Relaxed structures: LaGe2TaO8

In LaGe2TaO8, one La atom in 4 was replaced by Sr, Y or Ba. All runs used one cell of 48 atoms, in which the atoms and the lattice relaxed.

LaGe2TaO8 (I-4), relaxed in r2SCAN+D3(BJ):
{"group": "I-4", "cell": {"a": 4.921, "c": 11.12}, "sites": [["Ge", "2a", 0, 0, 0], ["Ge", "2d", 0, 0.5, 0.75], ["La", "2b", 0, 0, 0.5], ["O", "8g", 0.141, 0.7395, 0.0899], ["O", "8g", 0.187, 0.2285, 0.6848], ["Ta", "2c", 0, 0.5, 0.25]]}

Sr substituting for La in LaGe2TaO8 (I-4), 1 in 4, spin-polarized, relaxed in r2SCAN:
{"group": "I-4", "cell": {"a": 6.968, "c": 22.345}, "sites": [["Ge", "4e", 0, 0, 0.2473], ["Ge", "4f", 0, 0.5, 0.5009], ["Ge", "8g", 0.2472, 0.2485, 0.6255], ["La", "2a", 0, 0, 0], ["La", "2b", 0, 0, 0.5], ["La", "2d", 0, 0.5, 0.75], ["O", "8g", 0.0175, 0.2067, 0.5933], ["O", "8g", 0.0185, 0.7079, 0.3433], ["O", "8g", 0.0223, 0.7057, 0.8423], ["O", "8g", 0.0242, 0.209, 0.0918], ["O", "8g", 0.0586, 0.8017, 0.7066], ["O", "8g", 0.0592, 0.2988, 0.9545], ["O", "8g", 0.0615, 0.3004, 0.456], ["O", "8g", 0.0622, 0.8001, 0.2027], ["Sr", "2c", 0, 0.5, 0.25], ["Ta", "8g", 0.244, 0.7486, 0.1259]]}

Sr substituting for La in LaGe2TaO8 (I-4), 1 in 4, spin-polarized, relaxed in PBEsol:
{"group": "I-4", "cell": {"a": 6.964, "c": 22.175}, "sites": [["Ge", "4e", 0, 0, 0.2475], ["Ge", "4f", 0, 0.5, 0.5009], ["Ge", "8g", 0.2476, 0.2487, 0.6256], ["La", "2a", 0, 0, 0], ["La", "2b", 0, 0, 0.5], ["La", "2d", 0, 0.5, 0.75], ["O", "8g", 0.0174, 0.2076, 0.5922], ["O", "8g", 0.0178, 0.7085, 0.3425], ["O", "8g", 0.0212, 0.7063, 0.8414], ["O", "8g", 0.0234, 0.2094, 0.0909], ["O", "8g", 0.0572, 0.7996, 0.7057], ["O", "8g", 0.0584, 0.2969, 0.954], ["O", "8g", 0.0605, 0.7983, 0.2024], ["O", "8g", 0.0609, 0.2985, 0.4555], ["Sr", "2c", 0, 0.5, 0.25], ["Ta", "8g", 0.2448, 0.7486, 0.1258]]}

Sr substituting for La in LaGe2TaO8 (I-4), 1 in 4, spin-polarized, relaxed in r2SCAN+D3(BJ):
{"group": "I-4", "cell": {"a": 6.954, "c": 22.25}, "sites": [["Ge", "4e", 0, 0, 0.2475], ["Ge", "4f", 0, 0.5, 0.5008], ["Ge", "8g", 0.2475, 0.2485, 0.6256], ["La", "2a", 0, 0, 0], ["La", "2b", 0, 0, 0.5], ["La", "2d", 0, 0.5, 0.75], ["O", "8g", 0.0181, 0.2069, 0.5929], ["O", "8g", 0.0188, 0.7079, 0.343], ["O", "8g", 0.0223, 0.7058, 0.8421], ["O", "8g", 0.0243, 0.2089, 0.0916], ["O", "8g", 0.0584, 0.8014, 0.7062], ["O", "8g", 0.0594, 0.2988, 0.9544], ["O", "8g", 0.0615, 0.3003, 0.4557], ["O", "8g", 0.0619, 0.8, 0.2027], ["Sr", "2c", 0, 0.5, 0.25], ["Ta", "8g", 0.2444, 0.7485, 0.1259]]}

Y substituting for La in LaGe2TaO8 (I-4), 1 in 4, relaxed in r2SCAN:
{"group": "I-4", "cell": {"a": 6.948, "c": 22.125}, "sites": [["Ge", "4e", 0, 0, 0.2512], ["Ge", "4f", 0, 0.5, 0.0012], ["Ge", "8g", 0.2474, 0.2519, 0.127], ["La", "2a", 0, 0, 0], ["La", "2b", 0, 0, 0.5], ["La", "2d", 0, 0.5, 0.75], ["O", "8g", 0.0186, 0.7127, 0.8416], ["O", "8g", 0.0187, 0.2072, 0.094], ["O", "8g", 0.0214, 0.7021, 0.3385], ["O", "8g", 0.0246, 0.2081, 0.5926], ["O", "8g", 0.0557, 0.7978, 0.7033], ["O", "8g", 0.0566, 0.2986, 0.4528], ["O", "8g", 0.0585, 0.791, 0.2093], ["O", "8g", 0.0624, 0.3004, 0.9561], ["Ta", "8g", 0.2474, 0.2482, 0.3738], ["Y", "2c", 0, 0.5, 0.25]]}

Y substituting for La in LaGe2TaO8 (I-4), 1 in 4, relaxed in PBEsol:
{"group": "I-4", "cell": {"a": 6.946, "c": 21.96}, "sites": [["Ge", "4e", 0, 0, 0.2508], ["Ge", "4f", 0, 0.5, 0.001], ["Ge", "8g", 0.2474, 0.7477, 0.373], ["La", "2a", 0, 0, 0], ["La", "2b", 0, 0, 0.5], ["La", "2d", 0, 0.5, 0.75], ["O", "8g", 0.0184, 0.2079, 0.093], ["O", "8g", 0.0185, 0.7138, 0.8406], ["O", "8g", 0.02, 0.7024, 0.3377], ["O", "8g", 0.0236, 0.2089, 0.5917], ["O", "8g", 0.0541, 0.7963, 0.703], ["O", "8g", 0.0553, 0.297, 0.4524], ["O", "8g", 0.058, 0.789, 0.2085], ["O", "8g", 0.0614, 0.2982, 0.9553], ["Ta", "8g", 0.248, 0.2486, 0.3739], ["Y", "2c", 0, 0.5, 0.25]]}

Y substituting for La in LaGe2TaO8 (I-4), 1 in 4, relaxed in r2SCAN+D3(BJ):
{"group": "I-4", "cell": {"a": 6.935, "c": 22.033}, "sites": [["Ge", "4e", 0, 0, 0.251], ["Ge", "4f", 0, 0.5, 0.0011], ["Ge", "8g", 0.2474, 0.252, 0.127], ["La", "2a", 0, 0, 0], ["La", "2b", 0, 0, 0.5], ["La", "2d", 0, 0.5, 0.75], ["O", "8g", 0.019, 0.713, 0.8413], ["O", "8g", 0.019, 0.2073, 0.0938], ["O", "8g", 0.0215, 0.702, 0.3382], ["O", "8g", 0.0248, 0.2082, 0.5924], ["O", "8g", 0.0555, 0.7978, 0.7032], ["O", "8g", 0.0564, 0.2987, 0.4527], ["O", "8g", 0.0587, 0.7908, 0.209], ["O", "8g", 0.0624, 0.3002, 0.9558], ["Ta", "8g", 0.2475, 0.2484, 0.3738], ["Y", "2c", 0, 0.5, 0.25]]}

Ba substituting for La in LaGe2TaO8 (I-4), 1 in 4, spin-polarized, relaxed in r2SCAN:
{"group": "I-4", "cell": {"a": 6.927, "c": 23.901}, "sites": [["Ba", "2c", 0, 0.5, 0.25], ["Ge", "4e", 0, 0, 0.2215], ["Ge", "4f", 0, 0.5, 0.5032], ["Ge", "8g", 0.2391, 0.2491, 0.622], ["La", "2a", 0, 0, 0], ["La", "2b", 0, 0, 0.5], ["La", "2d", 0, 0.5, 0.75], ["O", "8g", 0.0065, 0.205, 0.5944], ["O", "8g", 0.0085, 0.7183, 0.353], ["O", "8g", 0.02, 0.7051, 0.8471], ["O", "8g", 0.044, 0.215, 0.0821], ["O", "8g", 0.0505, 0.7886, 0.1826], ["O", "8g", 0.059, 0.2977, 0.9555], ["O", "8g", 0.0653, 0.8199, 0.7309], ["O", "8g", 0.0686, 0.3018, 0.4614], ["Ta", "8g", 0.2245, 0.7496, 0.1142]]}

Ba substituting for La in LaGe2TaO8 (I-4), 1 in 4, spin-polarized, relaxed in r2SCAN+D3(BJ):
{"group": "I-4", "cell": {"a": 6.919, "c": 23.583}, "sites": [["Ba", "2c", 0, 0.5, 0.25], ["Ge", "4e", 0, 0, 0.2247], ["Ge", "4f", 0, 0.5, 0.5032], ["Ge", "8g", 0.2395, 0.2491, 0.6231], ["La", "2a", 0, 0, 0], ["La", "2b", 0, 0, 0.5], ["La", "2d", 0, 0.5, 0.75], ["O", "8g", 0.0074, 0.2047, 0.5948], ["O", "8g", 0.0087, 0.7172, 0.3517], ["O", "8g", 0.0195, 0.7047, 0.8459], ["O", "8g", 0.0434, 0.215, 0.0828], ["O", "8g", 0.0483, 0.7903, 0.1844], ["O", "8g", 0.059, 0.2978, 0.955], ["O", "8g", 0.0591, 0.8176, 0.7271], ["O", "8g", 0.0689, 0.3016, 0.461], ["Ta", "8g", 0.2256, 0.7501, 0.1154]]}
